Relaxed structures: Sn2Si2CGe3

Superlattices of Sn2Si2CGe3 and Pb2Si2CGe3 were built with (010) interfaces. Each has n planes of Sn and then n of Pb, and n was varied. Indices refer to the conventional cell of the ordered crystal (Pmm2). Each stands free: its atoms and lattice relaxed, so the two kinds of layer share one in-plane lattice. The two pure crystals are given unstrained, in the same structure.

Sn2Si2CGe3 (Pmm2), relaxed in PBEsol (VASP):
{"group": "Pmm2", "cell": {"a": 3.919, "b": 7.774, "c": 5.542}, "sites": [["C", "1c", 0.5, 0, 0.2861], ["Ge", "1d", 0.5, 0.5, 0.2772], ["Ge", "2g", 0, 0.2247, 0.7218], ["Si", "2h", 0.5, 0.2069, 0.4762], ["Sn", "1a", 0, 0, 0.0697], ["Sn", "1b", 0, 0.5, 0.971]]}

Sn2Si2CGe3 (Pmm2), relaxed in SCAN (VASP):
{"group": "Pmm2", "cell": {"a": 3.937, "b": 7.789, "c": 5.558}, "sites": [["C", "1c", 0.5, 0, 0.2894], ["Ge", "1d", 0.5, 0.5, 0.2745], ["Ge", "2g", 0, 0.2265, 0.7215], ["Si", "2h", 0.5, 0.2074, 0.4771], ["Sn", "1a", 0, 0, 0.066], ["Sn", "1b", 0, 0.5, 0.9728]]}

Sn2Si2CGe3 (Pmm2), relaxed in PBE (CP2K):
{"group": "Pmm2", "cell": {"a": 3.983, "b": 7.92, "c": 5.637}, "sites": [["C", "1c", 0.5, 0, 0.2919], ["Ge", "1d", 0.5, 0.5, 0.2752], ["Ge", "2g", 0, 0.2262, 0.7214], ["Si", "2h", 0.5, 0.2051, 0.4765], ["Sn", "1a", 0, 0, 0.0668], ["Sn", "1b", 0, 0.5, 0.9705]]}

SnPbSi2CGe3 (Pmm2), 1 + 1 superlattice, relaxed in PBEsol (VASP):
{"group": "Pmm2", "cell": {"a": 4.024, "b": 6.99, "c": 6.296}, "sites": [["C", "1c", 0.5, 0, 0.3213], ["Ge", "1d", 0.5, 0.5, 0.2522], ["Ge", "2g", 0, 0.1964, 0.6935], ["Pb", "1a", 0, 0, 0.1093], ["Si", "2h", 0.5, 0.2231, 0.4767], ["Sn", "1b", 0, 0.5, 0.9767]]}

SnPbSi2CGe3 (Pmm2), 1 + 1 superlattice, relaxed in SCAN (VASP):
{"group": "Pmm2", "cell": {"a": 4.045, "b": 7.019, "c": 6.302}, "sites": [["C", "1c", 0.5, 0, 0.324], ["Ge", "1d", 0.5, 0.5, 0.2537], ["Ge", "2g", 0, 0.1978, 0.6929], ["Pb", "1a", 0, 0, 0.1045], ["Si", "2h", 0.5, 0.2219, 0.4766], ["Sn", "1b", 0, 0.5, 0.9788]]}

SnPbSi2CGe3 (Pmm2), 1 + 1 superlattice, relaxed in PBE (CP2K):
{"group": "Pmm2", "cell": {"a": 4.092, "b": 7.098, "c": 6.442}, "sites": [["C", "1c", 0.5, 0, 0.3262], ["Ge", "1d", 0.5, 0.5, 0.2543], ["Ge", "2g", 0, 0.1971, 0.691], ["Pb", "1a", 0, 0, 0.1086], ["Si", "2h", 0.5, 0.2214, 0.4753], ["Sn", "1b", 0, 0.5, 0.9783]]}

SnPbSi2CGe3 (Pm), 2 + 2 superlattice, relaxed in PBEsol (VASP):
{"group": "Pm", "cell": {"a": 6.519, "b": 3.956, "c": 14.024, "beta": 96.55}, "sites": [["C", "1b", 0.6528, 0.5, 0.9995], ["C", "1b", 0.7287, 0.5, 0.5141], ["Ge", "1a", 0.2542, 0, 0.9227], ["Ge", "1a", 0.3022, 0, 0.532], ["Ge", "1a", 0.3441, 0, 0.1062], ["Ge", "1a", 0.4026, 0, 0.368], ["Ge", "1b", 0.6199, 0.5, 0.7551], ["Ge", "1b", 0.8225, 0.5, 0.2524], ["Pb", "1a", 0.8591, 0, 0.0042], ["Pb", "1a", 0.9165, 0, 0.7668], ["Si", "1b", 0.451, 0.5, 0.8964], ["Si", "1b", 0.4965, 0.5, 0.5876], ["Si", "1b", 0.5556, 0.5, 0.1188], ["Si", "1b", 0.6182, 0.5, 0.384], ["Sn", "1a", 0.0759, 0, 0.2364], ["Sn", "1a", 0.9002, 0, 0.5558]]}

SnPbSi2CGe3 (Pm), 2 + 2 superlattice, relaxed in SCAN (VASP):
{"group": "Pm", "cell": {"a": 6.539, "b": 3.974, "c": 14.044, "beta": 96.64}, "sites": [["C", "1b", 0.65, 0.5, 0.0001], ["C", "1b", 0.7259, 0.5, 0.5137], ["Ge", "1a", 0.256, 0, 0.9222], ["Ge", "1a", 0.3031, 0, 0.5323], ["Ge", "1a", 0.3449, 0, 0.1067], ["Ge", "1a", 0.4025, 0, 0.3683], ["Ge", "1b", 0.6204, 0.5, 0.7552], ["Ge", "1b", 0.8224, 0.5, 0.2524], ["Pb", "1a", 0.8615, 0, 0.0029], ["Pb", "1a", 0.9157, 0, 0.766], ["Si", "1b", 0.4517, 0.5, 0.8967], ["Si", "1b", 0.4962, 0.5, 0.5877], ["Si", "1b", 0.5547, 0.5, 0.1186], ["Si", "1b", 0.6174, 0.5, 0.3838], ["Sn", "1a", 0.0751, 0, 0.2369], ["Sn", "1a", 0.9025, 0, 0.5564]]}

SnPbSi2CGe3 (Pm), 2 + 2 superlattice, relaxed in PBE (CP2K):
{"group": "Pm", "cell": {"a": 6.657, "b": 4.034, "c": 14.218, "beta": 96.96}, "sites": [["C", "1b", 0.6479, 0.5, 0.0008], ["C", "1b", 0.7246, 0.5, 0.5136], ["Ge", "1a", 0.2596, 0, 0.9193], ["Ge", "1a", 0.307, 0, 0.5336], ["Ge", "1a", 0.3398, 0, 0.1055], ["Ge", "1a", 0.4027, 0, 0.369], ["Ge", "1b", 0.6282, 0.5, 0.7565], ["Ge", "1b", 0.8166, 0.5, 0.2523], ["Pb", "1a", 0.857, 0, 0.0028], ["Pb", "1a", 0.9195, 0, 0.7662], ["Si", "1b", 0.4556, 0.5, 0.8964], ["Si", "1b", 0.5013, 0.5, 0.5884], ["Si", "1b", 0.5504, 0.5, 0.1174], ["Si", "1b", 0.6162, 0.5, 0.3846], ["Sn", "1a", 0.0709, 0, 0.2378], ["Sn", "1a", 0.9027, 0, 0.5556]]}

Pb2Si2CGe3 (Pmm2), relaxed in PBEsol (VASP):
{"group": "Pmm2", "cell": {"a": 3.973, "b": 7.084, "c": 6.466}, "sites": [["C", "1c", 0.5, 0, 0.3188], ["Ge", "1d", 0.5, 0.5, 0.2725], ["Ge", "2g", 0, 0.1844, 0.6895], ["Pb", "1a", 0, 0, 0.1063], ["Pb", "1b", 0, 0.5, 0.9709], ["Si", "2h", 0.5, 0.2178, 0.4762]]}

Pb2Si2CGe3 (Pmm2), relaxed in SCAN (VASP):
{"group": "Pmm2", "cell": {"a": 4.006, "b": 7.093, "c": 6.456}, "sites": [["C", "1c", 0.5, 0, 0.322], ["Ge", "1d", 0.5, 0.5, 0.2714], ["Ge", "2g", 0, 0.1859, 0.6887], ["Pb", "1a", 0, 0, 0.1033], ["Pb", "1b", 0, 0.5, 0.9731], ["Si", "2h", 0.5, 0.2176, 0.4764]]}

Pb2Si2CGe3 (Pmm2), relaxed in PBE (CP2K):
{"group": "Pmm2", "cell": {"a": 4.043, "b": 7.167, "c": 6.618}, "sites": [["C", "1c", 0.5, 0, 0.324], ["Ge", "1d", 0.5, 0.5, 0.2721], ["Ge", "2g", 0, 0.1861, 0.6866], ["Pb", "1a", 0, 0, 0.1078], ["Pb", "1b", 0, 0.5, 0.9728], ["Si", "2h", 0.5, 0.2169, 0.475]]}
